Zn3Si2GeP6 (C2)

This crystal was derived from ZnGeP2 (P-4m2) by replacing 66.7% of the Ge by Si in an ordered pattern.

Our DFT code relaxed the cell in HSE06, with our DFT code's soft PAW datasets, plane waves to 420 eV, Gaussian smearing of 0.02 eV, and energies, forces and stresses corrected to twice the k-points along each axis by r2SCAN's change. A copy was also relaxed with r2SCAN (our DFT code) and the machine-learned potential MACE-MPA-0.

Computing times, on virtual CPUs of a shared Intel Xeon server
Method | k-points | One run
HSE06 (our DFT code) | 3×3×2 | 2.8 min on 1 CPU
r2SCAN (our DFT code) | 5×5×4 | 3 min on 1 CPU
r2SCAN-L (VASP) | 5×5×4 | not given
MACE-MPA-0 | n/a | under 1 s on 1 CPU
One run is the wall time to compute the 12-atom cell from scratch, at fixed geometry with those k-points, plus any analysis of its bands, orbitals and charges, which differs between methods. Semilocal runs correct the energies, forces and stresses of HSE06 (our DFT code) for a coarse k-mesh, and a single run's time leaves them out.

The formation energy's elemental references include orthorhombic P. The HSE06 k-mesh is coarse, which can put its gap about 0.05 eV off.

The crystal is monoclinic (C2). Its primitive cell in POSCAR format:
Zn3Si2GeP6
1.0
3.7519 -3.7519 0
-3.7516 0.0003 -5.5054
3.7519 3.7519 -5.5058
P Zn Si Ge
6 3 2 1
Direct
0.586 0.658 0.0866
0.9143 0.3264 0.4128
0.2427 0.0019 0.7436
0.9075 0.3315 0.9231
0.2546 0.0069 0.2538
0.5947 0.6753 0.5801
0.0002 0.9997 0.0018
0.3329 0.6667 0.3333
0.6672 0.3337 0.6648
0.6655 0.331 0.1692
0.0012 0.0024 0.4974
0.3332 0.6667 0.8333

Band gap (eV): HSE06 gives 1.35, r2SCAN gives 0.89
Formation energy (eV/atom): HSE06 gives −0.310, r2SCAN gives −0.324, MACE-MPA-0 gives −0.267
Volume per atom (Å³): HSE06 gives 19.37, r2SCAN gives 19.19, MACE-MPA-0 gives 19.94
Bulk modulus (GPa): HSE06 gives 90, r2SCAN gives 91, MACE-MPA-0 gives 82
Harmonic-mean electron mass (m_e): HSE06 gives 0.216, r2SCAN gives 0.216

In HSE06 the gap is indirect. PBEsol in our DFT code disagrees on the band gap, giving 0.54 eV.

At 0 K, PBEsol in our DFT code finds no imaginary vibration at the zone centre.